Computed properties of BaYMn4P4 (P4/mmm)

The starting structure is a calculated one, made by putting other elements into a structure from the Materials Project or the Crystallography Open Database and relaxing it with the learned potential PET-OMat.

Method
PBEsol: plane-wave DFT (VASP), gave the structure
HSE06: hybrid DFT (our DFT code), relaxed for itself

Computing times, on virtual CPUs of a shared AMD EPYC server
Method | k-points | One run
PBEsol (VASP) | 8×8×3 | not given
rMS-RPBEl (VASP) | 8×8×3 | not given
r2SCAN (our DFT code) | 8×8×3 | 51 s on 1 CPU
HSE06 (our DFT code) | 8×8×3 | 83 s on 12 CPUs
PBEsol+DMFT (w2dynamics) | 10×10×4 | not given
One run is the wall time to compute the 10-atom cell from scratch, at fixed geometry with those k-points, plus any analysis of its bands, orbitals and charges, which differs between methods. DMFT's k-points and times are for primitive cells, which can have fewer atoms, and one run covers its bands and all the iterations of its loop.

The formation energy's elemental references include antiferromagnetic fcc Mn and orthorhombic P. The anisotropy is the energy with the spins across an axis, as a mean over such directions, less that with them along it. Here that axis is the crystal's main axis of symmetry. It is the spin-orbit part alone, with no dipolar or shape energy, for a perfectly ordered crystal at 0 K, from the magnetic force theorem on a finer k-mesh than the one listed (in the first method, 17×17×6). In tests on 17 metals, PBEsol gave the measured sign for 16, but came within a factor of two for only 10. HSE06 tends to make a metal's bands too wide and its moments too large, so a GGA is often nearer to measurement. Bulk BaYMn4P4 was computed with parallel spins. At its relaxed geometry under PBEsol, one antiparallel start ends within 15 meV per magnetic atom, so the true order is left open.

Properties
Method | Formation energy (eV/atom) | Spin moment per atom (μB) | Volume per atom (Å³) | Magnetocrystalline anisotropy (positive for an easy axis), in meV/atom
PBEsol | −0.935 | 0.52 | 15.89 | 0.083
HSE06 | n/a | 1.72 | n/a | n/a

It has no band gap in PBEsol, and the states at the Fermi level are mainly Mn d. It has none in HSE06 either. Dynamical mean-field theory (PBEsol+DMFT in w2dynamics; U = 6 eV and J = 0.76 eV on Mn d; a static U of 2 eV on P p) describes the paramagnet at 600 K. Such results depend on U and J, and some true Mott insulators stay metals. The paramagnet is a metal whose quasiparticles are damped, so its mass enhancement is rough. It has a mass enhancement of 2.6 and unscreened d moments of up to 1.2 μB.

Stability
At 0 K, LDA in our DFT code finds no imaginary vibration at the zone centre.

Structure
{"space_group": "P4/mmm (No. 123)", "abc_angstrom": [3.781, 3.781, 11.116], "angles": [90, 90, 90], "sites": [["P", "2g", 0, 0, 0.3876], ["P", "2h", 0.5, 0.5, 0.1715], ["Mn", "4i", 0, 0.5, 0.2814], ["Y", "1d", 0.5, 0.5, 0.5], ["Ba", "1a", 0, 0, 0]]}